Relaxed structures: Ni7Al

In Ni7Al, every Ni atom was replaced by Fe, Co or Ru. Each began in the structure of Ni7Al, and the atoms and the lattice relaxed within its symmetry.

Ni7Al (Fm-3m), spin-polarized, relaxed in PBEsol (GPAW):
{"group": "Fm-3m", "cell": {"a": 6.988}, "sites": [["Al", "4b", 0, 0, 0.5], ["Ni", "4a", 0, 0, 0], ["Ni", "24d", 0, 0.25, 0.25]]}

Ni7Al (Fm-3m), spin-polarized, relaxed in optB86b-vdW (VASP):
{"group": "Fm-3m", "cell": {"a": 7.027}, "sites": [["Al", "4b", 0, 0, 0.5], ["Ni", "4a", 0, 0, 0], ["Ni", "24d", 0, 0.25, 0.25]]}

Ni7Al (Fm-3m), spin-polarized, relaxed in OFR2 (VASP):
{"group": "Fm-3m", "cell": {"a": 6.978}, "sites": [["Al", "4b", 0, 0, 0.5], ["Ni", "4a", 0, 0, 0], ["Ni", "24d", 0, 0.25, 0.25]]}

Fe7Al (Fm-3m), spin-polarized, unstable to distortion according to a learned potential, relaxed in optB86b-vdW (VASP):
{"group": "Fm-3m", "cell": {"a": 7.175}, "sites": [["Al", "4b", 0, 0, 0.5], ["Fe", "4a", 0, 0, 0], ["Fe", "24d", 0, 0.25, 0.25]]}

Fe7Al (Fm-3m), spin-polarized, unstable to distortion according to a learned potential, relaxed in OFR2 (VASP):
{"group": "Fm-3m", "cell": {"a": 7.198}, "sites": [["Al", "4b", 0, 0, 0.5], ["Fe", "4a", 0, 0, 0], ["Fe", "24d", 0, 0.25, 0.25]]}

Co7Al (Fm-3m), spin-polarized, relaxed in optB86b-vdW (VASP):
{"group": "Fm-3m", "cell": {"a": 7.015}, "sites": [["Al", "4b", 0, 0, 0.5], ["Co", "4a", 0, 0, 0], ["Co", "24d", 0, 0.25, 0.25]]}

Co7Al (Fm-3m), spin-polarized, relaxed in OFR2 (VASP):
{"group": "Fm-3m", "cell": {"a": 6.997}, "sites": [["Al", "4b", 0, 0, 0.5], ["Co", "4a", 0, 0, 0], ["Co", "24d", 0, 0.25, 0.25]]}

Ru7Al (Fm-3m), relaxed in optB86b-vdW (VASP):
{"group": "Fm-3m", "cell": {"a": 7.59}, "sites": [["Al", "4b", 0, 0, 0.5], ["Ru", "4a", 0, 0, 0], ["Ru", "24d", 0, 0.25, 0.25]]}

Ru7Al (Fm-3m), relaxed in OFR2 (VASP):
{"group": "Fm-3m", "cell": {"a": 7.559}, "sites": [["Al", "4b", 0, 0, 0.5], ["Ru", "4a", 0, 0, 0], ["Ru", "24d", 0, 0.25, 0.25]]}

Fe7Al (Fm-3m), held on the lattice of Ni7Al, spin-polarized, relaxed in r2SCAN (VASP):
{"group": "Fm-3m", "cell": {"a": 7.007}, "sites": [["Al", "4b", 0, 0, 0.5], ["Fe", "4a", 0, 0, 0], ["Fe", "24d", 0, 0.25, 0.25]]}

Fe7Al (Fm-3m), held on the lattice of Ni7Al, spin-polarized, relaxed in PBEsol (GPAW) (doubtful):
{"group": "Fm-3m", "cell": {"a": 6.988}, "sites": [["Al", "4b", 0, 0, 0.5], ["Fe", "4a", 0, 0, 0], ["Fe", "24d", 0, 0.25, 0.25]]}

Fe7Al (Fm-3m), held on the lattice of Ni7Al, spin-polarized, relaxed in OFR2 (VASP):
{"group": "Fm-3m", "cell": {"a": 6.979}, "sites": [["Al", "4b", 0, 0, 0.5], ["Fe", "4a", 0, 0, 0], ["Fe", "24d", 0, 0.25, 0.25]]}
